Al3BAs2P2 (Fmm2)

Al3BAs2P2 was modelled from BP (F-43m) by making a 1 + 1 superlattice of P and As (001) planes, then replacing 75% of the B by Al in an ordered pattern.

How was it computed?
Our DFT code relaxed the cell in HSE06, with our DFT code's soft PAW datasets, plane waves to 420 eV, Gaussian smearing of 0.02 eV. That geometry also served for G0W0@r2SCAN (VASP).

Computing times, on virtual CPUs of a shared AMD EPYC server
Method | k-points | One run
HSE06 (our DFT code) | 6×6×6 | 64 s on 4 CPUs
r2SCAN (our DFT code) | 6×6×6 | 59 s on 1 CPU
HISS (our DFT code) | 4×4×4 | 76 s on 1 CPU
G0W0@r2SCAN (VASP) | 3×3×3 | not given
RPA@r2SCAN (VASP) | n/a | not given
One run is the wall time to compute the 8-atom cell from scratch, at fixed geometry with those k-points, plus any analysis of its bands, orbitals and charges, which differs between methods. Semilocal runs correct the energies, forces and stresses of HISS (our DFT code) for a coarse k-mesh, and a single run's time leaves them out. The RPA's time for a cell covers about twenty starts of its program, on the primitive cell and several k-meshes, which count as one run.

The G0W0@r2SCAN gap is rough, as its basis and k-mesh aren't fully converged.

Where are the atoms?
The crystal is orthorhombic (Fmm2). Its primitive cell in JSON:
{"lattice_angstrom": [[-3.7767, 3.8024, 0.0], [3.7767, 3.8024, 0.0], [0.0, -3.8024, -5.3186]], "species": ["Al", "Al", "Al", "B", "As", "As", "P", "P"], "fractional": [[0.005, 0.005, 0.01], [0.505, 0.505, 0.01], [0.7466, 0.2466, 0.4931], [0.2443, 0.7443, 0.4887], [0.5849, 0.0849, 0.7284], [0.1436, 0.6436, 0.7284], [0.9164, 0.8542, 0.2706], [0.3542, 0.4164, 0.2706]]}

What does the calculation predict?
Property | Method and value
Band gap (eV) | HSE06 gives 1.59, G0W0@r2SCAN gives 1.75
Volume per atom (Å³) | HSE06 gives 19.09

In HSE06 the gap is direct in this ordered cell. PBEsol in the program Quantum ESPRESSO disagrees on the band gap, giving 0.81 eV. Local-orbital LDA in the program CP2K disagrees on the band gap, giving 0.89 eV.

What is known of its stability?
At 0 K, HSE06 finds no imaginary vibration at the zone centre. Its HSE06 energy of mixing from B2AsP and Al2AsP in the P-4m2 structure is +112 meV/atom. The RPA's numerical error is about 5 meV per atom in a crystal with a clear gap and 15 in one without, or at times three times that, so it doesn't resolve smaller differences. In RPA@r2SCAN (VASP), at the HSE06 geometry, this crystal's energy of mixing from B2AsP and Al2AsP in the P-4m2 structure is 111.9 meV/atom.